Relaxed structures: AgAlSe2

In AgAlSe2, a fraction x of the Ag atoms was replaced by Na. Every composition used one cell of 8 atoms with 2 of these sites, and the atoms and the lattice relaxed.

AgAlSe2 (I-42d), relaxed in PBEsol (VASP):
{"group": "I-42d", "cell": {"a": 5.908, "c": 11.036}, "sites": [["Ag", "4a", 0, 0, 0], ["Al", "4b", 0, 0, 0.5], ["Se", "8d", 0.2202, 0.75, 0.625]]}

AgAlSe2 (I-42d), relaxed in B1WC (VASP):
{"group": "I-42d", "cell": {"a": 5.913, "c": 10.946}, "sites": [["Ag", "4a", 0, 0, 0], ["Al", "4b", 0, 0, 0.5], ["Se", "8d", 0.2168, 0.75, 0.625]]}

AgAlSe2 (I-42d), relaxed in LDA (SIESTA):
{"group": "I-42d", "cell": {"a": 5.887, "c": 10.882}, "sites": [["Ag", "4a", 0, 0, 0], ["Al", "4b", 0, 0, 0.5], ["Se", "8d", 0.2206, 0.75, 0.625]]}

NaAgAl2Se4 (I-4), relaxed in r2SCAN (GPAW):
{"group": "I-4", "cell": {"a": 6.253, "c": 10.441}, "sites": [["Ag", "2a", 0, 0, 0], ["Al", "2b", 0, 0, 0.5], ["Al", "2d", 0, 0.5, 0.75], ["Na", "2c", 0, 0.5, 0.25], ["Se", "8g", 0.2013, 0.743, 0.6211]]}

NaAgAl2Se4 (I-4), relaxed in B1WC (VASP):
{"group": "I-4", "cell": {"a": 6.187, "c": 10.41}, "sites": [["Ag", "2a", 0, 0, 0], ["Al", "2b", 0, 0, 0.5], ["Al", "2d", 0, 0.5, 0.75], ["Na", "2c", 0, 0.5, 0.25], ["Se", "8g", 0.2037, 0.741, 0.62]]}

NaAgAl2Se4 (I-4), relaxed in HSE06 (VASP):
{"group": "I-4", "cell": {"a": 6.235, "c": 10.544}, "sites": [["Ag", "2a", 0, 0, 0], ["Al", "2b", 0, 0, 0.5], ["Al", "2d", 0, 0.5, 0.75], ["Na", "2c", 0, 0.5, 0.25], ["Se", "8g", 0.2, 0.743, 0.6211]]}

NaAgAl2Se4 (I-4), relaxed in LDA (SIESTA):
{"group": "I-4", "cell": {"a": 6.145, "c": 10.332}, "sites": [["Ag", "2a", 0, 0, 0], ["Al", "2b", 0, 0, 0.5], ["Al", "2d", 0, 0.5, 0.75], ["Na", "2c", 0, 0.5, 0.25], ["Se", "8g", 0.2086, 0.7416, 0.6204]]}

NaAlSe2 (I-42d), relaxed in B1WC (VASP):
{"group": "I-42d", "cell": {"a": 6.626, "c": 9.325}, "sites": [["Al", "4b", 0, 0, 0.5], ["Na", "4a", 0, 0, 0], ["Se", "8d", 0.1883, 0.75, 0.625]]}

NaAlSe2 (I-42d), relaxed in LDA (SIESTA):
{"group": "I-42d", "cell": {"a": 6.61, "c": 9.05}, "sites": [["Al", "4b", 0, 0, 0.5], ["Na", "4a", 0, 0, 0], ["Se", "8d", 0.1943, 0.75, 0.625]]}
